Relaxed structures: Ge2Sb2Te5

The amount of P in Ge2Sb2Te5 was varied, by putting it in place of one Te atom (next to 3 Sb) in cells of 36 and 9 atoms. In each cell the atoms and the lattice relaxed.

P substituting for Te (next to 3 Sb) in Ge2Sb2Te5 (P-3m1), 5% P, relaxed in rev-vdW-DF2 (VASP):
{"group": "P3m1", "cell": {"a": 8.454, "c": 17.126}, "sites": [["Ge", "1a", 0, 0, 0.906], ["Ge", "1c", "2/3", "1/3", 0.1115], ["Ge", "3d", 0.1684, 0.3367, 0.097], ["Ge", "3d", 0.5048, 0.0095, 0.8911], ["P", "1a", 0, 0, 0.588], ["Sb", "1b", "1/3", "2/3", 0.3299], ["Sb", "1b", "1/3", "2/3", 0.6819], ["Sb", "3d", 0.3079, 0.154, 0.6707], ["Sb", "3d", 0.3317, 0.1658, 0.3183], ["Te", "1a", 0, 0, 0.2022], ["Te", "1b", "1/3", "2/3", 0.0023], ["Te", "1c", "2/3", "1/3", 0.4216], ["Te", "1c", "2/3", "1/3", 0.7984], ["Te", "3d", 0.003, 0.5015, 0.2037], ["Te", "3d", 0.004, 0.502, 0.5766], ["Te", "3d", 0.1627, 0.3254, 0.4256], ["Te", "3d", 0.1657, 0.3314, 0.8006], ["Te", "3d", 0.3348, 0.1674, 0.0024]]}

P substituting for Te (next to 3 Sb) in Ge2Sb2Te5 (P-3m1), 20% P, relaxed in rev-vdW-DF2 (VASP):
9
Lattice="3.5741 0 -2.0635 -3.5741 0 -2.0635 0 16.9152 0" pbc="T T T"
Ge 1.191 1.732 -2.063
Te -1.191 3.615 -2.063
Te 1.191 7.475 -2.063
P -1.191 9.694 -2.063
Te 1.191 13.435 -2.063
Ge -1.191 14.98 -2.063
Te 0 0.101 0
Sb 0 5.641 0
Sb 0 10.987 0
